Relaxed structures from a DFT study of Fe on Ta's site in Ta3N5 (Cmcm)

They can include metastable forms and reference structures, such as a clean host or a free molecule. Learned potentials proposed many of the starting structures, and made any amorphous part.

A periodic cell (FeN50Ta29, charge -3, atomic moments summing to 3.9 μB), relaxed in r2SCAN:
80
Lattice="0 -10.2616 0 0 0 10.2984 -9.6807 -5.1308 0" pbc="T T T"
N -9.679 -12.158 0.648
Ta -3.863 -11.631 0.613
Ta -9.677 -6.476 0.616
Ta -5.807 -6.499 0.619
N -5.784 -12.245 0.733
Ta -7.778 -11.669 0.676
N -3.896 -7.119 0.724
Ta -1.891 -6.541 0.679
N -7.742 -7.104 0.754
N -1.933 -1.964 0.76
N -9.674 -14.914 1.185
N -7.748 -9.779 1.23
N -3.874 -9.78 1.227
N -5.81 -4.646 1.226
N -1.939 -4.647 1.228
Fe -9.678 -13.454 2.576
Ta -5.822 -13.345 2.571
N -7.68 -12.603 2.571
Ta -7.761 -8.237 2.572
Ta -3.87 -8.22 2.572
N -9.679 -7.564 2.573
N -5.816 -7.536 2.572
N -2.009 -7.471 2.571
Ta -1.939 -3.107 2.572
N -3.862 -2.415 2.572
N -7.744 -9.778 3.918
N -3.872 -9.779 3.919
N -5.81 -4.646 3.92
N -1.936 -4.647 3.92
N -0.001 -9.783 3.961
N -5.784 -12.246 4.409
N -7.744 -7.102 4.387
N -3.898 -7.12 4.418
N -1.934 -1.965 4.384
Ta -7.781 -11.671 4.47
Ta -3.865 -11.629 4.534
N 0 -7.028 4.488
Ta -9.679 -6.476 4.536
Ta -5.809 -6.497 4.528
Ta -1.894 -6.54 4.467
Ta -0.001 -8.897 5.717
Ta -7.748 -8.923 5.756
Ta -3.875 -8.883 5.76
Ta -5.808 -3.755 5.76
Ta -1.936 -3.794 5.759
N -7.735 -13.425 5.904
N -9.678 -8.313 5.914
N -5.815 -8.299 5.919
N -1.942 -8.295 5.906
N -3.861 -3.168 5.916
N -7.703 -10.747 6.375
N -3.868 -10.745 6.375
N -9.678 -5.614 6.394
N -5.81 -5.614 6.375
N -1.98 -5.617 6.375
N -5.799 -12.969 7.721
N -9.677 -12.908 7.721
Ta -7.74 -12.268 7.722
Ta -3.849 -12.285 7.724
N -7.742 -7.825 7.724
N -3.876 -7.842 7.723
Ta -9.669 -7.155 7.726
Ta -5.806 -7.156 7.724
Ta -1.912 -7.139 7.722
N -1.933 -2.692 7.722
N -7.697 -10.748 9.066
N -3.863 -10.744 9.068
N -5.808 -5.614 9.069
N -1.972 -5.617 9.066
N 0.001 -0.484 9.054
N -7.734 -13.427 9.539
N -5.816 -8.302 9.527
N -1.943 -8.295 9.539
N -3.861 -3.17 9.529
N 0.001 -3.187 9.53
Ta -7.751 -8.923 9.685
Ta -3.878 -8.882 9.681
Ta -0.002 -8.892 9.726
Ta -5.81 -3.755 9.682
Ta -1.938 -3.796 9.685

A periodic cell (FeN50Ta29, charge -1, atomic moments summing to 3.8 μB), relaxed in r2SCAN:
80
Lattice="0 -10.2616 0 0 0 10.2984 -9.6807 -5.1308 0" pbc="T T T"
Ta -3.86 -11.629 0.616
Ta -9.677 -6.48 0.621
Ta -5.81 -6.498 0.619
N -5.793 -12.231 0.742
Ta -7.747 -11.666 0.679
N -3.885 -7.103 0.739
Ta -1.923 -6.537 0.679
N -7.749 -7.093 0.758
N 0.001 -7.139 0.829
N -1.929 -1.962 0.759
N -7.746 -9.778 1.224
N -3.875 -9.779 1.219
N -5.809 -4.647 1.218
N -1.937 -4.648 1.224
N -0.003 -9.757 1.264
N -7.679 -12.657 2.572
Fe -0.014 -8.404 2.575
Ta -7.756 -8.241 2.57
Ta -3.882 -8.245 2.572
N -5.819 -7.538 2.572
N -2.005 -7.529 2.572
Ta -5.813 -3.113 2.571
Ta -1.942 -3.112 2.571
N -3.861 -2.413 2.571
N 0 -2.437 2.573
N -9.677 -14.89 3.886
N -7.736 -9.778 3.92
N -3.872 -9.779 3.928
N -5.802 -4.647 3.928
N -1.935 -4.647 3.921
N 0 -7.142 4.311
N -5.795 -12.233 4.401
N -7.749 -7.095 4.384
N -3.886 -7.104 4.404
N -1.931 -1.964 4.383
Ta -7.749 -11.664 4.468
Ta -3.863 -11.628 4.531
Ta -5.813 -6.497 4.529
Ta -1.926 -6.536 4.467
Ta 0.001 -1.354 4.526
Ta -9.68 -13.987 5.718
Ta -7.753 -8.914 5.757
Ta -3.874 -8.886 5.768
Ta -5.806 -3.756 5.767
Ta -1.928 -3.784 5.757
N -7.742 -13.409 5.894
N -9.677 -8.276 5.905
N -5.814 -8.301 5.918
N -1.933 -8.278 5.894
N -3.86 -3.172 5.917
N -0.001 -0.46 6.348
N -7.782 -10.753 6.362
N -3.863 -10.742 6.375
N -5.82 -5.611 6.375
N -1.904 -5.621 6.363
N -9.677 -12.966 7.724
N -5.809 -12.951 7.722
Ta -7.744 -12.265 7.723
Ta -3.847 -12.28 7.724
N -7.751 -7.814 7.723
N -3.865 -7.823 7.723
Ta -9.669 -7.119 7.723
Ta -5.809 -7.149 7.724
Ta -1.912 -7.134 7.723
N -1.921 -2.68 7.722
N -7.772 -10.752 9.078
N -3.858 -10.742 9.068
N -9.675 -5.589 9.095
N -5.814 -5.611 9.068
N -1.901 -5.621 9.078
N -9.679 -8.277 9.541
N -5.816 -8.301 9.529
N -3.862 -3.173 9.529
N -7.743 -13.41 9.552
N -1.935 -8.279 9.553
Ta -7.757 -8.912 9.683
Ta -3.878 -8.884 9.675
Ta -0.002 -8.852 9.725
Ta -5.809 -3.755 9.674
Ta -1.929 -3.782 9.684

A periodic cell (FeN50Ta29, charge +1), relaxed in r2SCAN:
80
Lattice="0 -10.2616 0 0 0 10.2984 -9.6807 -5.1308 0" pbc="T T T"
Ta -3.878 -11.649 0.639
Ta -9.678 -6.678 0.586
Ta -5.794 -6.515 0.638
N -5.809 -12.259 0.747
Ta -7.765 -11.688 0.699
N 0 -7.255 0.706
N -3.873 -7.133 0.741
Ta -1.909 -6.555 0.706
N -7.729 -7.139 0.772
N -1.947 -1.998 0.773
N -7.799 -9.807 1.233
N -5.821 -4.66 1.25
N -1.876 -4.67 1.23
N -0.011 -9.897 1.288
N -3.864 -9.793 1.251
N -0.013 -9.362 2.451
N -7.715 -12.519 2.609
Ta -7.729 -8.268 2.57
Ta -3.864 -8.233 2.591
N -5.789 -7.588 2.576
N -1.976 -7.365 2.611
Ta -5.835 -3.095 2.595
Ta -1.964 -3.136 2.575
N -3.89 -2.458 2.577
N -0.001 -2.451 2.568
Fe -0.009 -7.676 2.651
N -7.755 -9.792 3.947
N -3.865 -9.778 3.93
N -1.921 -4.657 3.95
N -5.819 -4.645 3.934
N -5.794 -12.249 4.427
N -7.722 -7.086 4.35
N -3.887 -7.126 4.433
N -1.952 -1.952 4.354
Ta -7.74 -11.669 4.519
Ta -3.871 -11.629 4.54
Ta -5.799 -6.496 4.545
Ta -1.937 -6.535 4.514
N -0.002 -7.209 4.568
Ta -9.674 -6.76 4.629
Ta -7.694 -8.942 5.783
Ta -3.887 -8.898 5.772
Ta -5.797 -3.769 5.775
Ta -1.991 -3.807 5.787
N -9.675 -8.259 5.851
N -5.82 -8.303 5.931
N -3.859 -3.175 5.926
N -7.705 -13.435 5.958
Ta -0.003 -8.695 6.017
N -1.973 -8.302 5.959
N -9.679 -5.525 6.147
N -3.867 -10.754 6.378
N -7.7 -10.743 6.414
N -5.8 -5.623 6.381
N -1.987 -5.61 6.416
N -5.759 -12.939 7.744
Ta -3.819 -12.26 7.745
N -7.781 -7.807 7.717
N -3.912 -7.819 7.744
Ta -5.837 -7.136 7.746
N -1.891 -2.672 7.712
Ta -7.625 -12.259 7.765
N 0 -7.805 7.767
Ta -9.666 -7.064 7.774
Ta -2.036 -7.126 7.764
N -7.706 -10.771 9.094
N -3.859 -10.759 9.096
N -9.671 -5.621 9.108
N -5.811 -5.629 9.094
N -1.981 -5.637 9.095
N -7.729 -13.462 9.522
N -9.679 -8.308 9.511
N -5.825 -8.321 9.536
N -1.949 -8.327 9.523
N -3.854 -3.19 9.54
Ta -7.732 -8.945 9.69
Ta -3.887 -8.905 9.71
Ta -0.003 -8.834 9.665
Ta -5.798 -3.777 9.711
Ta -1.957 -3.814 9.69

A periodic cell (FeN50Ta29, charge +3), relaxed in r2SCAN:
80
Lattice="0 -10.2616 0 0 0 10.2984 -9.6807 -5.1308 0" pbc="T T T"
Ta -3.872 -11.628 0.632
Ta -9.676 -6.742 0.564
Ta -5.799 -6.501 0.629
N -5.8 -12.232 0.734
Ta -7.715 -11.682 0.674
N -3.88 -7.109 0.733
Ta -1.957 -6.552 0.68
N -0.001 -7.293 0.751
N -7.727 -7.093 0.794
N -1.951 -1.963 0.789
N -7.744 -9.799 1.216
N -3.879 -9.776 1.224
N -1.941 -4.668 1.216
N -5.811 -4.645 1.219
N -0.005 -9.824 1.935
N -7.718 -12.647 2.569
Ta -7.713 -8.269 2.572
Ta -3.873 -8.256 2.573
Fe -0.008 -7.973 2.572
N -5.792 -7.563 2.574
N -1.97 -7.496 2.571
Ta -5.828 -3.124 2.571
Ta -1.984 -3.141 2.573
N -0.001 -2.467 2.575
N -3.888 -2.434 2.572
N -9.678 -14.899 3.128
N -7.741 -9.8 3.933
N -3.871 -9.776 3.926
N -1.927 -4.668 3.935
N -5.809 -4.643 3.928
N -5.805 -12.234 4.407
N -0.002 -7.313 4.383
N -7.726 -7.088 4.353
N -3.878 -7.11 4.41
N -1.952 -1.958 4.356
Ta -7.722 -11.687 4.475
Ta -3.872 -11.628 4.517
Ta -1.955 -6.557 4.468
Ta -5.801 -6.496 4.522
Ta -9.677 -6.749 4.597
Ta -7.713 -8.935 5.761
Ta -3.893 -8.896 5.761
Ta -5.787 -3.767 5.763
Ta -1.973 -3.803 5.761
N -7.718 -13.427 5.934
N -5.83 -8.304 5.929
N -1.958 -8.293 5.931
N -9.677 -8.235 5.855
N -3.848 -3.177 5.924
Ta -0.001 -8.715 5.969
N 0 -0.394 6.199
N -7.768 -10.753 6.367
N -3.856 -10.744 6.365
N -5.817 -5.613 6.37
N -1.933 -5.621 6.369
N -5.748 -12.904 7.722
Ta -7.591 -12.22 7.728
Ta -3.799 -12.237 7.725
N -7.824 -7.771 7.723
N -3.922 -7.785 7.725
N 0 -7.785 7.728
Ta -5.856 -7.114 7.726
Ta -2.07 -7.086 7.725
Ta -9.668 -6.964 7.738
N -1.849 -2.642 7.723
N -7.755 -10.749 9.078
N -3.844 -10.745 9.078
N -5.818 -5.612 9.079
N -1.918 -5.62 9.078
N -9.679 -5.526 9.251
N -7.718 -13.428 9.514
Ta -0.006 -8.708 9.493
N -5.832 -8.305 9.52
N -1.962 -8.297 9.518
N -3.848 -3.177 9.522
N -9.678 -8.234 9.587
Ta -7.718 -8.929 9.686
Ta -3.898 -8.898 9.684
Ta -5.79 -3.766 9.681
Ta -1.973 -3.799 9.684

A periodic cell (FeN50Ta29, charge -2, atomic moments summing to 4.7 μB), relaxed in r2SCAN:
80
Lattice="0 -10.2616 0 0 0 10.2984 -9.6807 -5.1308 0" pbc="T T T"
Ta -3.867 -11.632 0.617
Ta -9.678 -6.481 0.614
Ta -5.807 -6.5 0.622
N -5.798 -12.24 0.748
Ta -7.77 -11.657 0.662
N -3.885 -7.112 0.743
N -0.001 -7.055 0.7
Ta -1.904 -6.529 0.66
N -7.745 -7.096 0.757
N -1.935 -1.963 0.758
N -7.747 -9.776 1.228
N -3.87 -9.781 1.226
N -0.005 -9.775 1.206
N -5.815 -4.648 1.225
N -1.941 -4.646 1.226
N -7.728 -12.645 2.572
Fe -0.02 -8.336 2.573
Ta -7.761 -8.238 2.573
Ta -3.869 -8.234 2.572
N -5.815 -7.545 2.571
N -1.965 -7.518 2.573
Ta -5.834 -3.1 2.572
Ta -1.946 -3.109 2.57
N -3.873 -2.421 2.571
N -0.004 -2.428 2.572
N -7.74 -9.775 3.92
N -3.869 -9.781 3.921
N 0.001 -9.774 3.941
N -5.81 -4.649 3.921
N -1.938 -4.644 3.92
N -5.798 -12.24 4.393
N -7.746 -7.095 4.384
N -3.887 -7.111 4.397
N -0.002 -7.052 4.441
N -1.937 -1.963 4.383
Ta -7.773 -11.658 4.487
Ta -3.869 -11.632 4.53
Ta -5.809 -6.499 4.527
Ta -1.906 -6.527 4.486
Ta 0 -1.351 4.534
Ta -9.679 -14.022 5.727
Ta -7.745 -8.912 5.759
Ta -3.871 -8.888 5.761
Ta -5.807 -3.757 5.761
Ta -1.931 -3.782 5.759
N -7.735 -13.42 5.902
N -9.676 -8.302 5.909
N -5.808 -8.298 5.915
N -1.935 -8.29 5.904
N -3.863 -3.166 5.912
N -7.73 -10.745 6.373
N -3.869 -10.745 6.373
N -5.809 -5.613 6.373
N -1.952 -5.615 6.373
N 0 -0.477 6.386
N -5.799 -12.967 7.721
N -9.672 -12.926 7.721
Ta -7.735 -12.271 7.723
Ta -3.849 -12.284 7.724
N -7.736 -7.821 7.723
N -3.866 -7.839 7.723
Ta -5.799 -7.153 7.724
Ta -9.664 -7.148 7.724
Ta -1.912 -7.141 7.722
N -1.928 -2.689 7.721
N -7.722 -10.747 9.069
N -3.866 -10.746 9.068
N -9.673 -5.61 9.058
N -5.804 -5.614 9.069
N -1.945 -5.616 9.07
N -7.737 -13.421 9.542
N -9.677 -8.307 9.535
N -5.809 -8.299 9.533
N -1.936 -8.292 9.54
N -3.864 -3.168 9.534
Ta -7.748 -8.913 9.684
Ta -3.873 -8.888 9.68
Ta -0.001 -8.89 9.716
Ta -5.81 -3.758 9.681
Ta -1.933 -3.782 9.683

A periodic cell (FeN50Ta29, atomic moments summing to 2.9 μB), relaxed in r2SCAN:
80
Lattice="0 -10.2616 0 0 0 10.2984 -9.6807 -5.1308 0" pbc="T T T"
Ta -3.864 -11.641 0.62
Ta -9.677 -6.453 0.647
Ta -5.808 -6.506 0.619
Ta -7.74 -11.652 0.662
Ta -1.93 -6.519 0.657
N -5.812 -12.23 0.772
N -7.747 -7.085 0.765
N -3.867 -7.1 0.78
N -1.932 -1.957 0.764
N 0 -7.139 0.874
N -7.749 -9.777 1.226
N -3.884 -9.789 1.218
N -5.806 -4.655 1.217
N -1.935 -4.646 1.225
N -0.008 -9.724 1.272
N -7.762 -12.735 2.57
Ta -3.882 -8.279 2.571
Fe -0.029 -8.29 2.563
Ta -7.755 -8.24 2.57
N -5.809 -7.584 2.572
N -1.905 -7.613 2.57
Ta -5.829 -3.143 2.57
Ta -1.948 -3.11 2.574
N -3.872 -2.44 2.571
N -0.002 -2.42 2.574
N -9.679 -14.858 3.877
N -7.739 -9.777 3.921
N -3.875 -9.789 3.928
N -5.798 -4.656 3.927
N -1.93 -4.645 3.922
N -0.001 -7.136 4.274
N -5.813 -12.234 4.368
N -7.746 -7.088 4.379
N -3.864 -7.103 4.361
N -1.933 -1.959 4.38
Ta -7.745 -11.652 4.486
Ta -3.868 -11.642 4.526
Ta -9.679 -6.456 4.497
Ta -5.807 -6.507 4.526
Ta -1.927 -6.518 4.493
Ta -9.679 -14.005 5.732
Ta -7.753 -8.899 5.754
Ta -3.866 -8.895 5.768
Ta -5.811 -3.762 5.767
Ta -1.923 -3.767 5.755
N -7.746 -13.404 5.893
N -9.676 -8.271 5.906
N -5.802 -8.295 5.907
N -1.928 -8.273 5.892
N -3.869 -3.166 5.909
N -0.001 -0.462 6.344
N -7.789 -10.75 6.357
N -3.869 -10.746 6.372
N -5.811 -5.615 6.371
N -1.894 -5.619 6.359
N -9.677 -12.97 7.726
N -5.813 -12.956 7.723
Ta -7.745 -12.264 7.722
Ta -3.854 -12.279 7.723
N -7.744 -7.818 7.723
N -3.86 -7.827 7.723
Ta -9.667 -7.127 7.723
Ta -5.8 -7.149 7.723
Ta -1.913 -7.137 7.724
N -1.925 -2.686 7.723
N -7.788 -10.749 9.084
N -3.861 -10.745 9.07
N -9.675 -5.59 9.1
N -5.806 -5.614 9.07
N -1.888 -5.619 9.084
N -9.678 -8.269 9.544
N -5.806 -8.296 9.54
N -3.87 -3.167 9.539
N -7.748 -13.404 9.556
N -1.931 -8.272 9.557
Ta -7.759 -8.899 9.688
Ta -3.871 -8.893 9.674
Ta -0.002 -8.868 9.701
Ta -5.815 -3.759 9.671
Ta -1.926 -3.767 9.688

A periodic cell (FeN50Ta29, charge +2, atomic moments summing to 1.1 μB), relaxed in r2SCAN:
80
Lattice="0 -10.2616 0 0 0 10.2984 -9.6807 -5.1308 0" pbc="T T T"
Ta -3.876 -11.642 0.639
Ta -9.678 -6.754 0.593
Ta -5.795 -6.51 0.635
Ta -7.738 -11.669 0.68
N -3.877 -7.128 0.745
Ta -1.935 -6.538 0.683
N -5.804 -12.254 0.751
N 0 -7.208 0.751
N -7.722 -7.133 0.778
N -1.956 -1.995 0.779
N -7.767 -9.796 1.227
N -3.859 -9.788 1.249
N -5.827 -4.656 1.248
N -1.913 -4.661 1.225
N -0.011 -9.924 1.305
N -0.017 -9.422 2.439
N -7.719 -12.532 2.603
Ta -7.713 -8.272 2.576
Ta -3.863 -8.238 2.592
Fe -0.006 -7.714 2.633
N -5.783 -7.588 2.581
N -1.97 -7.373 2.605
Ta -5.838 -3.103 2.594
Ta -1.983 -3.143 2.581
N -3.896 -2.459 2.582
N -0.001 -2.458 2.567
N -7.745 -9.795 3.948
N -3.862 -9.777 3.932
N -5.821 -4.645 3.937
N -1.923 -4.66 3.952
N -5.798 -12.246 4.427
N -7.72 -7.086 4.352
N -3.883 -7.123 4.431
N -1.955 -1.952 4.356
Ta -7.727 -11.671 4.518
Ta -3.87 -11.627 4.538
N -0.001 -7.245 4.53
Ta -5.8 -6.496 4.543
Ta -1.947 -6.538 4.509
Ta -9.675 -6.786 4.631
Ta -7.691 -8.943 5.785
Ta -3.885 -8.898 5.774
Ta -5.798 -3.768 5.778
Ta -1.994 -3.808 5.789
N -9.675 -8.266 5.854
N -5.819 -8.305 5.935
N -3.86 -3.176 5.93
N -7.711 -13.433 5.957
Ta -0.002 -8.708 6.022
N -1.966 -8.299 5.957
N -9.679 -5.533 6.151
N -3.871 -10.752 6.378
N -7.716 -10.748 6.409
N -5.798 -5.621 6.381
N -1.979 -5.614 6.411
N -5.765 -12.932 7.744
Ta -3.82 -12.253 7.741
N -7.788 -7.797 7.72
N -3.906 -7.812 7.745
Ta -5.835 -7.129 7.741
N -1.884 -2.661 7.714
Ta -7.627 -12.258 7.76
N 0 -7.826 7.78
Ta -2.034 -7.122 7.757
Ta -9.668 -7.031 7.76
N -7.716 -10.761 9.088
N -3.858 -10.754 9.096
N -9.674 -5.605 9.133
N -5.811 -5.624 9.094
N -1.966 -5.627 9.088
N -7.736 -13.447 9.538
N -9.68 -8.286 9.524
N -5.819 -8.317 9.533
N -1.94 -8.311 9.542
N -3.861 -3.187 9.535
Ta -7.718 -8.933 9.681
Ta -3.883 -8.902 9.708
Ta -0.002 -8.827 9.657
Ta -5.8 -3.775 9.71
Ta -1.971 -3.802 9.684

A periodic cell (FeN50Ta29, charge +2, atomic moments summing to 3.1 μB), relaxed in r2SCAN:
80
Lattice="0 -10.2616 0 0 0 10.2984 -9.6807 -5.1308 0" pbc="T T T"
Ta -3.878 -11.638 0.637
Ta -9.677 -6.765 0.561
Ta -5.795 -6.51 0.637
N -5.802 -12.251 0.747
Ta -7.737 -11.665 0.674
N -0.002 -7.162 0.69
N -3.879 -7.128 0.745
Ta -1.937 -6.534 0.675
N -7.723 -7.135 0.769
N -1.956 -1.998 0.768
N -7.76 -9.795 1.223
N -3.859 -9.787 1.246
N -5.827 -4.657 1.242
N -1.925 -4.661 1.221
N -0.014 -9.94 1.35
N -7.706 -12.57 2.596
N -0.015 -9.664 2.554
Ta -7.715 -8.271 2.573
Ta -3.868 -8.236 2.591
N -5.79 -7.569 2.581
N -1.987 -7.418 2.6
Ta -5.833 -3.103 2.588
Ta -1.982 -3.141 2.575
N 0 -2.472 2.551
N -3.891 -2.445 2.578
Fe -0.008 -7.851 2.676
N -7.735 -9.791 3.948
N -3.858 -9.772 3.94
N -1.935 -4.657 3.948
N -5.819 -4.638 3.94
N -7.722 -7.08 4.347
N -5.801 -12.233 4.421
N -3.882 -7.109 4.426
N -1.953 -1.95 4.352
Ta -7.718 -11.661 4.536
Ta -3.868 -11.623 4.53
Ta -5.804 -6.487 4.538
Ta -1.961 -6.528 4.528
N -0.003 -7.222 4.562
Ta -9.675 -6.757 4.607
Ta -7.695 -8.928 5.784
Ta -3.886 -8.893 5.776
N -9.676 -8.252 5.835
Ta -5.795 -3.766 5.778
Ta -1.99 -3.796 5.785
N -5.819 -8.294 5.929
N -3.859 -3.169 5.923
N -7.71 -13.422 5.96
Ta -0.001 -8.703 6.042
N -1.964 -8.287 5.962
N -9.677 -5.527 6.148
N -7.717 -10.739 6.408
N -3.869 -10.745 6.376
N -5.803 -5.615 6.383
N -1.977 -5.607 6.411
N -5.76 -12.932 7.743
Ta -3.82 -12.246 7.736
N -7.788 -7.789 7.715
N -3.91 -7.812 7.745
Ta -5.833 -7.122 7.739
Ta -9.666 -7.017 7.746
N -1.881 -2.655 7.709
Ta -7.616 -12.251 7.768
N 0 -7.807 7.796
Ta -2.046 -7.114 7.765
N -7.691 -10.756 9.088
N -3.857 -10.753 9.089
N -9.673 -5.602 9.132
N -5.811 -5.62 9.092
N -1.984 -5.622 9.09
N -7.734 -13.445 9.538
N -9.678 -8.289 9.512
N -5.816 -8.312 9.53
N -1.945 -8.313 9.541
N -3.862 -3.18 9.53
Ta -7.707 -8.928 9.677
Ta -3.887 -8.906 9.712
Ta -0.005 -8.801 9.674
Ta -5.798 -3.773 9.71
Ta -1.979 -3.795 9.679

A periodic cell (FeN50Ta29, charge +2, atomic moments summing to 4.4 μB), relaxed in r2SCAN:
80
Lattice="0 -10.2616 0 0 0 10.2984 -9.6807 -5.1308 0" pbc="T T T"
Ta -7.736 -11.651 0.647
Ta -3.879 -11.648 0.638
Ta -9.675 -6.701 0.592
Ta -5.793 -6.512 0.636
Ta -1.938 -6.517 0.649
N -5.811 -12.251 0.772
N -7.723 -7.134 0.772
N -3.869 -7.122 0.768
N 0 -7.108 0.757
N -1.952 -1.999 0.772
N -7.741 -9.79 1.221
N -3.858 -9.794 1.244
N -5.826 -4.66 1.246
N -1.939 -4.655 1.221
N -0.005 -9.897 1.324
N -7.778 -12.609 2.604
N -0.008 -9.714 2.627
Ta -7.712 -8.277 2.569
Ta -3.857 -8.247 2.587
Fe -0.006 -7.683 2.635
N -5.777 -7.593 2.58
N -1.906 -7.452 2.603
Ta -5.848 -3.113 2.591
Ta -1.983 -3.144 2.573
N -3.903 -2.463 2.585
N 0.001 -2.492 2.558
N -7.745 -9.794 3.944
N -3.859 -9.776 3.934
N -1.927 -4.661 3.946
N -5.819 -4.646 3.94
N -7.724 -7.087 4.346
N -5.812 -12.235 4.402
N -3.87 -7.113 4.402
N -1.954 -1.955 4.351
Ta -7.722 -11.652 4.549
Ta -3.872 -11.628 4.529
N -0.002 -7.227 4.504
Ta -5.801 -6.498 4.537
Ta -1.955 -6.52 4.542
Ta -9.677 -6.701 4.551
Ta -7.707 -8.917 5.779
Ta -3.88 -8.902 5.777
N -9.676 -8.22 5.82
Ta -5.803 -3.769 5.782
Ta -1.978 -3.781 5.782
N -5.81 -8.297 5.922
N -3.868 -3.165 5.918
N -7.719 -13.419 5.954
Ta -0.003 -8.718 6.025
N -1.959 -8.285 5.954
N 0 -0.396 6.146
N -3.875 -10.751 6.378
N -7.744 -10.735 6.406
N -5.798 -5.619 6.379
N -1.95 -5.602 6.405
N -5.783 -12.943 7.747
Ta -3.842 -12.259 7.737
N -7.774 -7.803 7.71
N -3.89 -7.817 7.745
Ta -9.669 -7.063 7.732
Ta -5.816 -7.135 7.736
N -1.9 -2.668 7.707
Ta -7.66 -12.261 7.774
N 0.001 -7.83 7.783
Ta -2.005 -7.127 7.769
N -3.863 -10.754 9.094
N -7.721 -10.75 9.087
N -9.671 -5.603 9.088
N -5.811 -5.624 9.091
N -1.96 -5.617 9.086
N -9.679 -8.27 9.51
N -5.809 -8.309 9.534
N -3.87 -3.179 9.536
N -7.749 -13.439 9.554
N -1.928 -8.307 9.555
Ta -7.714 -8.909 9.678
Ta -3.871 -8.906 9.708
Ta -5.811 -3.779 9.707
Ta -1.972 -3.779 9.68
Ta -0.004 -8.901 9.798

A periodic cell (FeN50Ta29, charge -4, atomic moments summing to 3.1 μB), relaxed in r2SCAN:
80
Lattice="0 -10.2616 0 0 0 10.2984 -9.6807 -5.1308 0" pbc="T T T"
N -9.677 -12.136 0.621
Ta -3.861 -11.629 0.614
Ta -9.676 -6.461 0.622
Ta -5.805 -6.498 0.62
N -5.779 -12.248 0.729
Ta -7.775 -11.67 0.671
N -3.899 -7.118 0.722
Ta -1.884 -6.543 0.676
N -7.743 -7.097 0.754
N -1.93 -1.961 0.761
N -9.661 -14.905 1.205
N -7.742 -9.777 1.227
N -3.874 -9.779 1.227
N -5.8 -4.644 1.225
N -1.938 -4.646 1.226
Fe -9.679 -13.443 2.636
Ta -5.817 -13.34 2.571
N -7.679 -12.598 2.57
Ta -7.769 -8.236 2.571
Ta -3.873 -8.215 2.572
N -5.817 -7.528 2.571
N -2.006 -7.474 2.571
Ta -1.934 -3.108 2.572
N 0.001 -2.456 2.57
N -3.859 -2.405 2.572
N -7.741 -9.774 3.916
N -3.878 -9.781 3.916
N -0.032 -9.809 3.92
N -5.818 -4.648 3.916
N -1.953 -4.648 3.915
N -5.776 -12.248 4.413
N -7.746 -7.098 4.391
N -3.904 -7.121 4.421
N -1.93 -1.971 4.392
Ta -7.774 -11.669 4.456
Ta -3.863 -11.632 4.534
N 0.001 -6.986 4.53
Ta -5.812 -6.5 4.529
Ta -1.896 -6.539 4.462
Ta -9.678 -6.475 4.567
Ta -0.001 -8.903 5.66
Ta -7.75 -8.932 5.761
Ta -3.876 -8.885 5.758
Ta -5.808 -3.754 5.756
Ta -1.937 -3.8 5.758
N -7.739 -13.43 5.891
N -5.815 -8.303 5.917
N -1.939 -8.307 5.895
N -3.863 -3.172 5.918
N 0.001 -3.216 5.918
N -7.679 -10.748 6.38
N -3.867 -10.746 6.377
N -9.661 -5.609 6.417
N -5.801 -5.613 6.375
N -1.994 -5.621 6.377
N -5.801 -12.98 7.72
N -9.678 -12.889 7.728
Ta -7.748 -12.27 7.715
Ta -3.851 -12.289 7.722
N -3.875 -7.854 7.721
N -7.74 -7.821 7.723
Ta -5.803 -7.159 7.721
Ta -9.671 -7.149 7.719
Ta -1.9 -7.14 7.717
N -1.934 -2.69 7.719
N -7.693 -10.747 9.062
N -3.873 -10.745 9.066
N -5.807 -5.613 9.067
N -1.979 -5.616 9.061
N -0.017 -0.484 9.062
N -7.735 -13.43 9.54
N -9.679 -8.326 9.532
N -5.817 -8.3 9.528
N -1.944 -8.296 9.545
N -3.859 -3.169 9.528
Ta -7.758 -8.922 9.683
Ta -3.88 -8.88 9.681
Ta -0.002 -8.893 9.744
Ta -5.81 -3.752 9.68
Ta -1.932 -3.797 9.682
